Relaxed structures: SbVS4

In SbVS4, every V atom was replaced by P, Nb or Ta. Each began in the structure of SbVS4, and the atoms and the lattice relaxed within its symmetry.

SbNbS4 (P3m1), held on the lattice of SbVS4, relaxed in PBE+D3(BJ) (VASP):
{"group": "P3m1", "cell": {"a": 3.468, "c": 11.448}, "sites": [["Nb", "1a", 0, 0, 0.1256], ["S", "1a", 0, 0, 0.767], ["S", "1b", "1/3", "2/3", 0.4819], ["S", "1b", "1/3", "2/3", 0.9961], ["S", "1c", "2/3", "1/3", 0.2549], ["Sb", "1c", "2/3", "1/3", 0.6245]]}
